Relaxed structures: NiSi

In NiSi, one Si atom in 16 was replaced by Mg or Pd. All runs used one cell of 32 atoms, in which the atoms and the lattice relaxed.

Mg substituting for Si in NiSi (P213), 1 in 16, relaxed in r2SCAN:
{"group": "R3", "cell": {"a": 12.596, "c": 7.835}, "sites": [["Mg", "3a", 0, 0, 0.9045], ["Ni", "3a", 0, 0, 0.5877], ["Ni", "9b", 0.0048, 0.5031, 0.6011], ["Ni", "9b", 0.0158, 0.137, 0.1482], ["Ni", "9b", 0.0163, 0.6357, 0.1334], ["Ni", "9b", 0.0332, 0.2166, 0.466], ["Ni", "9b", 0.1765, 0.4558, 0.4581], ["Si", "9b", 0.0014, 0.5025, 0.9018], ["Si", "9b", 0.05, 0.8534, 0.6979], ["Si", "9b", 0.0533, 0.3541, 0.6966], ["Si", "9b", 0.1371, 0.1176, 0.3676], ["Si", "9b", 0.1514, 0.7024, 0.6986]]}

Mg substituting for Si in NiSi (P213), 1 in 16, relaxed in PBEsol:
{"group": "R3", "cell": {"a": 12.6, "c": 7.843}, "sites": [["Mg", "3a", 0, 0, 0.9052], ["Ni", "3a", 0, 0, 0.5879], ["Ni", "9b", 0.0046, 0.5031, 0.6007], ["Ni", "9b", 0.016, 0.1372, 0.1485], ["Ni", "9b", 0.0162, 0.6355, 0.1332], ["Ni", "9b", 0.0333, 0.2165, 0.4664], ["Ni", "9b", 0.1765, 0.4558, 0.458], ["Si", "9b", 0.0013, 0.5025, 0.902], ["Si", "9b", 0.0501, 0.854, 0.698], ["Si", "9b", 0.0532, 0.3545, 0.6965], ["Si", "9b", 0.1371, 0.1173, 0.3674], ["Si", "9b", 0.1513, 0.7022, 0.6981]]}

Mg substituting for Si in NiSi (P213), 1 in 16, relaxed in r2SCAN+rVV10:
{"group": "R3", "cell": {"a": 12.572, "c": 7.813}, "sites": [["Mg", "3a", 0, 0, 0.9045], ["Ni", "3a", 0, 0, 0.5878], ["Ni", "9b", 0.0047, 0.503, 0.601], ["Ni", "9b", 0.0159, 0.137, 0.1479], ["Ni", "9b", 0.0164, 0.6357, 0.1334], ["Ni", "9b", 0.0332, 0.2167, 0.466], ["Ni", "9b", 0.1768, 0.4561, 0.4583], ["Si", "9b", 0.0014, 0.5024, 0.9019], ["Si", "9b", 0.05, 0.8534, 0.6979], ["Si", "9b", 0.0532, 0.3541, 0.6967], ["Si", "9b", 0.137, 0.1175, 0.3675], ["Si", "9b", 0.1514, 0.7023, 0.6985]]}

Mg substituting for Si in NiSi (P213), 1 in 16, relaxed in HSE06:
{"group": "R3", "cell": {"a": 12.593, "c": 7.826}, "sites": [["Mg", "3a", 0, 0, 0.9048], ["Ni", "3a", 0, 0, 0.5873], ["Ni", "9b", 0.0048, 0.5033, 0.6032], ["Ni", "9b", 0.0143, 0.1369, 0.1471], ["Ni", "9b", 0.0164, 0.636, 0.1331], ["Ni", "9b", 0.0341, 0.2163, 0.4655], ["Ni", "9b", 0.1755, 0.4557, 0.4581], ["Si", "9b", 0.0014, 0.5022, 0.9021], ["Si", "9b", 0.0494, 0.8528, 0.6983], ["Si", "9b", 0.0528, 0.3538, 0.6962], ["Si", "9b", 0.1367, 0.1171, 0.367], ["Si", "9b", 0.1506, 0.7024, 0.6986]]}

Mg substituting for Si in NiSi (P213), 1 in 16, relaxed in HSEsol:
{"group": "R3", "cell": {"a": 12.506, "c": 7.755}, "sites": [["Mg", "3a", 0, 0, 0.9048], ["Ni", "3a", 0, 0, 0.5873], ["Ni", "9b", 0.0046, 0.5032, 0.6027], ["Ni", "9b", 0.0148, 0.1369, 0.1469], ["Ni", "9b", 0.0165, 0.6361, 0.1331], ["Ni", "9b", 0.0336, 0.2164, 0.4656], ["Ni", "9b", 0.176, 0.456, 0.4586], ["Si", "9b", 0.0014, 0.5022, 0.9024], ["Si", "9b", 0.0495, 0.8529, 0.6982], ["Si", "9b", 0.0527, 0.3538, 0.6964], ["Si", "9b", 0.1367, 0.1172, 0.3669], ["Si", "9b", 0.1506, 0.7022, 0.6985]]}

Pd substituting for Si in NiSi (P213), 1 in 16, relaxed in r2SCAN:
{"group": "R3", "cell": {"a": 12.596, "c": 7.82}, "sites": [["Ni", "3a", 0, 0, 0.5757], ["Ni", "9b", 0.0017, 0.5019, 0.6013], ["Ni", "9b", 0.0101, 0.635, 0.1309], ["Ni", "9b", 0.0171, 0.1418, 0.1534], ["Ni", "9b", 0.0328, 0.2143, 0.4704], ["Ni", "9b", 0.1717, 0.4501, 0.455], ["Pd", "3a", 0, 0, 0.9004], ["Si", "9b", 0.0012, 0.5056, 0.9027], ["Si", "9b", 0.0496, 0.8595, 0.7046], ["Si", "9b", 0.0535, 0.3555, 0.6968], ["Si", "9b", 0.1394, 0.1208, 0.367], ["Si", "9b", 0.158, 0.6991, 0.6925]]}

Pd substituting for Si in NiSi (P213), 1 in 16, relaxed in PBEsol:
{"group": "R3", "cell": {"a": 12.59, "c": 7.833}, "sites": [["Ni", "3a", 0, 0, 0.576], ["Ni", "9b", 0.0013, 0.5018, 0.6012], ["Ni", "9b", 0.0096, 0.6349, 0.13], ["Ni", "9b", 0.0173, 0.1413, 0.1533], ["Ni", "9b", 0.0328, 0.2144, 0.4708], ["Ni", "9b", 0.1717, 0.4498, 0.4553], ["Pd", "3a", 0, 0, 0.9001], ["Si", "9b", 0.0013, 0.5058, 0.9028], ["Si", "9b", 0.0502, 0.8606, 0.7052], ["Si", "9b", 0.0535, 0.3559, 0.697], ["Si", "9b", 0.1392, 0.1205, 0.3671], ["Si", "9b", 0.158, 0.6991, 0.6919]]}

Pd substituting for Si in NiSi (P213), 1 in 16, relaxed in r2SCAN+rVV10:
{"group": "R3", "cell": {"a": 12.569, "c": 7.801}, "sites": [["Ni", "3a", 0, 0, 0.5762], ["Ni", "9b", 0.0017, 0.502, 0.6009], ["Ni", "9b", 0.0105, 0.6349, 0.1316], ["Ni", "9b", 0.0171, 0.1419, 0.1531], ["Ni", "9b", 0.0328, 0.2145, 0.4702], ["Ni", "9b", 0.1719, 0.4505, 0.4551], ["Pd", "3a", 0, 0, 0.9009], ["Si", "9b", 0.001, 0.5054, 0.9027], ["Si", "9b", 0.0496, 0.8592, 0.7044], ["Si", "9b", 0.0533, 0.3554, 0.6966], ["Si", "9b", 0.1392, 0.1206, 0.3669], ["Si", "9b", 0.1579, 0.699, 0.6927]]}

Pd substituting for Si in NiSi (P213), 1 in 16, relaxed in HSE06:
{"group": "R3", "cell": {"a": 12.576, "c": 7.831}, "sites": [["Ni", "3a", 0, 0, 0.5741], ["Ni", "9b", 0.002, 0.5021, 0.6037], ["Ni", "9b", 0.0086, 0.6348, 0.1292], ["Ni", "9b", 0.0163, 0.1423, 0.1528], ["Ni", "9b", 0.034, 0.2138, 0.4709], ["Ni", "9b", 0.1706, 0.4494, 0.455], ["Pd", "3a", 0, 0, 0.8996], ["Si", "9b", 0.0009, 0.5057, 0.9032], ["Si", "9b", 0.0495, 0.8605, 0.7058], ["Si", "9b", 0.0527, 0.355, 0.6962], ["Si", "9b", 0.1393, 0.1206, 0.3661], ["Si", "9b", 0.1581, 0.6991, 0.6924]]}

Pd substituting for Si in NiSi (P213), 1 in 16, relaxed in HSEsol:
{"group": "R3", "cell": {"a": 12.484, "c": 7.765}, "sites": [["Ni", "3a", 0, 0, 0.5746], ["Ni", "9b", 0.0018, 0.5021, 0.6029], ["Ni", "9b", 0.0093, 0.6347, 0.1305], ["Ni", "9b", 0.0167, 0.1426, 0.1523], ["Ni", "9b", 0.0338, 0.2141, 0.4706], ["Ni", "9b", 0.1711, 0.4499, 0.4553], ["Pd", "3a", 0, 0, 0.9], ["Si", "9b", 0.0007, 0.5054, 0.9032], ["Si", "9b", 0.0495, 0.8601, 0.7055], ["Si", "9b", 0.0525, 0.3549, 0.6961], ["Si", "9b", 0.139, 0.1203, 0.3659], ["Si", "9b", 0.1579, 0.699, 0.6928]]}
